Relaxed structures: Ga3P2Sb

One point defect at a time was put into Ga3P2Sb: P vacancy (site 2 of 2); Sb-on-P antisite (site 2 of 2); Cu interstitial. The perfect cell has 24 atoms. Its lattice was held, and the atoms relaxed.

A neutral P vacancy (site 2 of 2) in Ga3P2Sb (P3m1), 24-atom cell, relaxed in PBEsol (VASP):
{"group": "P3m1", "cell": {"a": 8.004, "c": 9.848}, "sites": [["Ga", "1a", 0, 0, 0.28], ["Ga", "1b", "1/3", "2/3", 0.0187], ["Ga", "1c", "2/3", "1/3", 0.6463], ["Ga", "3d", 0.0047, 0.5023, 0.3355], ["Ga", "3d", 0.1618, 0.3237, 0.6376], ["Ga", "3d", 0.3224, 0.1612, 0.0392], ["P", "1c", "2/3", "1/3", 0.4068], ["P", "3d", 0.0017, 0.5008, 0.0952], ["P", "3d", 0.162, 0.3239, 0.399], ["Sb", "1b", "1/3", "2/3", 0.7438], ["Sb", "3d", 0.3311, 0.1655, 0.7639]]}

A neutral Sb-on-P antisite (site 2 of 2) in Ga3P2Sb (P3m1), 24-atom cell, relaxed in PBEsol (VASP):
{"group": "P3m1", "cell": {"a": 8.004, "c": 9.848}, "sites": [["Ga", "1a", 0, 0, 0.352], ["Ga", "1b", "1/3", "2/3", 0.0208], ["Ga", "1c", "2/3", "1/3", 0.6332], ["Ga", "3d", 0.0006, 0.5003, 0.3333], ["Ga", "3d", 0.168, 0.3361, 0.6487], ["Ga", "3d", 0.3555, 0.1778, 0.0136], ["P", "1c", "2/3", "1/3", 0.3991], ["P", "3d", 0.0004, 0.5002, 0.0933], ["P", "3d", 0.1684, 0.3367, 0.4118], ["Sb", "1a", 0, 0, 0.0907], ["Sb", "1b", "1/3", "2/3", 0.7574], ["Sb", "3d", 0.3395, 0.1698, 0.7481]]}

A neutral Cu interstitial in Ga3P2Sb (P3m1), 24-atom cell, relaxed in PBEsol (VASP):
25
Lattice="8.0044 0 0 -4.0022 6.932 0 0 0 9.8482" pbc="T T T"
Ga 4.054 0.014 0.244
Ga 7.978 0.014 0.244
Ga 2.014 3.461 0.196
Ga 6.016 3.413 0.269
P 0.04 2.307 0.929
P 3.987 2.307 0.929
P 2.014 5.764 0.931
P -1.989 5.731 0.953
Ga 0.03 2.335 3.282
Ga 3.997 2.335 3.282
Ga -1.989 5.817 3.337
Ga 2.014 5.798 3.294
P 2.014 1.176 4.034
P 6.016 1.214 3.954
P 0.026 4.644 3.987
P 4.001 4.644 3.987
Ga 6.016 1.633 6.258
Ga 0.162 4.683 6.317
Ga 3.865 4.683 6.317
Ga 2.014 0.993 6.375
Sb 4.254 0.097 7.38
Sb 7.778 0.097 7.38
Sb 2.014 3.325 7.422
Sb -1.989 3.886 7.495
Cu -1.989 6.433 8.593
